Monoclinic Pb2GeO3 from first principles

Pb2GeO3 was built from Pb2SnO3 (C2/m; itself made from PbO by substitution) by replacing Sn by Ge.

Method
Structure relaxed by PBE in our DFT code. Also run on that structure: the hybrid r2SCAN0 (our DFT code). Relaxed separately: the machine-learned potential MACE-MPA-0.

Computing times, on virtual CPUs of a shared Intel Xeon (Granite Rapids) server
Method | k-points | One run
PBE (our DFT code) | 5×5×4 | 92 s on 1 CPU
LAK (VASP) | 5×5×4 | not given
r2SCAN0 (our DFT code) | 3×3×2 | 4 min on 2 CPUs
MACE-MPA-0 | n/a | under 1 s on 1 CPU
One run is the wall time to compute the 12-atom cell from scratch, at fixed geometry with those k-points, plus any analysis of its bands, orbitals and charges, which differs between methods.

A machine-learned potential finds that this structure, once disturbed, distorts and gains at least 37 meV per atom. The r2SCAN0 k-mesh misses a band edge, which was reached by a step of 0.25 eV along the PBE bands. Spin-orbit coupling is left out of the properties listed below, though the crystal holds Pb. In PBE, the conduction edge lies off the points of symmetry and was only roughly located, which at times puts the electron mass 10% or more off.

Structure
The crystal is monoclinic (C2/m). Its primitive cell in extended XYZ format, in Å:
12
Lattice="6.1028 -2.727 -0.0394 6.1028 2.727 -0.0394 -2.036 0 7.3103" pbc="T T T"
O 6.103 1.361 -0.039
O 6.103 -1.361 -0.039
O 2.699 -1.364 4.703
O 2.699 1.364 4.703
O 7.47 -1.364 2.529
O 7.47 1.364 2.529
Ge 8.931 0 3.119
Ge 1.239 0 4.113
Pb 4.522 0 5.419
Pb 8.412 0 6.59
Pb 1.757 0 0.641
Pb 5.648 0 1.812

Stability
At 0 K, PBE finds it unstable, with imaginary vibration at the zone centre (down to 81i cm⁻¹).

Properties
Band gap (eV): PBE gives 1.28, r2SCAN0 gives 2.87
Formation energy (eV/atom): PBE gives −1.093, MACE-MPA-0 gives −1.271
Volume per atom (Å³): PBE gives 20.24, MACE-MPA-0 gives 20.92
Harmonic-mean electron mass (m_e): PBE gives 0.485

In PBE the gap is indirect; the valence edge is mainly O p and Ge s; the conduction edge is mainly Pb p. Local-orbital PBEsol in the program SIESTA disagrees on the volume per atom, giving 18.03 Å³.